Ti2V6AgO13 (P1)

The starting structure is that of NaTi8O13 (R-3), with the Ti on one of its sites replaced by V, and Na replaced by Ag.

Method
VASP relaxed the atoms and the lattice in PBE+U, with PBE PAW potentials (O, Ti_pv, V_pv, Ag), a 520 eV cutoff, Gaussian smearing of 0.05 eV, U = 3.25 eV on V d and 4×4×4 k-points along the computed cell's own vectors. r2SCAN was run once at that geometry, with no U, from the same starting spins. The spins are collinear and spin–orbit coupling is left out, so no moment has an orbital part. An atom's moment is the part within a sphere round it, so the atoms' moments needn't add up to the cell's. In a test, such moments on V to Ni lay typically 0.2 to 0.4 μB from measured ordered moments. In a test, a search of spin orders like the one below ended with antiparallel spins for three in four known antiferromagnets, and with parallel ones for seven in eight ferromagnets.

Computing times, on virtual CPUs of a shared Intel Xeon server
Method | k-points | Work | Runs | Total CPU time
PBE+U (VASP) | 4×4×4 | 1 cell of 22 atoms, relaxed | 15 | 34 h
r2SCAN (VASP) | 4×4×4 | 1 cell of 22 atoms, fixed geometry | 1 | 3.7 h
A total includes any relaxation, mostly from another method's geometry, and further runs for band edges, spin states, other properties or references, whose cells and meshes can differ.

The PBE+U formation energy is against the pure elements, each relaxed by the same method but with no U on V. It includes the fitted corrections of Wang et al. (2021) that the Materials Project uses: −0.687 eV for each O and −1.700 eV for each V. In a test on known compounds, such values lay typically 0.05 eV per atom from measured enthalpies, and over 0.18 in one case of ten. It doesn't show whether the crystal is stable against other compounds.

Structure
The crystal is triclinic (P1). Its 22-atom cell in fractional coordinates:
a, b, c = 6.577, 6.577, 6.556 Å; α, β, γ = 73.85°, 74.98°, 74.49°
O 0.9931 0.0099 0.9894
O 0.1884 0.2436 0.5832
O 0.5743 0.1929 0.2519
O 0.2356 0.5758 0.1893
O 0.8152 0.7576 0.4195
O 0.4226 0.8124 0.7448
O 0.7534 0.4231 0.8077
O 0.3481 0.2092 0.9655
O 0.9596 0.349 0.1973
O 0.1817 0.9704 0.3597
O 0.6585 0.809 0.0314
O 0.0362 0.6463 0.8126
O 0.7967 0.036 0.6472
Ti 0.2698 0.2778 0.2808
Ti 0.7121 0.7336 0.7276
V 0.6632 0.1368 0.9379
V 0.9372 0.6758 0.1314
V 0.1258 0.9333 0.6744
V 0.3291 0.8701 0.0686
V 0.0636 0.3291 0.8674
V 0.8689 0.0597 0.3199
Ag 0.5671 0.4485 0.4924

Spin moments in μB, in the same order of atoms:
PBE+U: 0.01 −0.01 0.01 −0.03 0.01 −0.02 −0.02 −0.02 0.01 0.00 −0.02 −0.02 −0.01 0.08 0.09 1.94 1.90 1.89 2.52 1.89 −1.82 0.01
r2SCAN: 0.02 −0.01 0.01 −0.03 0.01 −0.01 −0.02 −0.02 0.02 0.01 −0.02 −0.02 −0.02 0.11 0.13 1.96 1.86 1.86 2.28 1.86 −1.72 0.02

Results
Net spin moment of the 22-atom cell: PBE+U gives 9.00 μB, r2SCAN gives 9.00 μB
Formation energy: PBE+U gives −2.564 eV/atom
Volume: PBE+U gives 11.69 Å³ per atom

In PBE+U the state given has antiparallel spins that don't cancel, and a gap at the computed k-points. Its spins started with sizes of 3 μB on V. The crystal was first relaxed from a start with parallel spins, and two other patterns of signs were then tried at that geometry. The lower lay 4 meV per atom of V below the first state, so it was relaxed in its turn and is the one given. The first had parallel spins, with a net moment of 13.00 μB for this cell. So small a difference leaves the true order open. The relaxation kept the symmetry of the atoms and their starting spins. Any distortions of under 0.02 Å were then averaged out. The crystal started in the space group R-3 and ended in P1. That change may belong to this one state at 0 K, and need not be seen in a sample.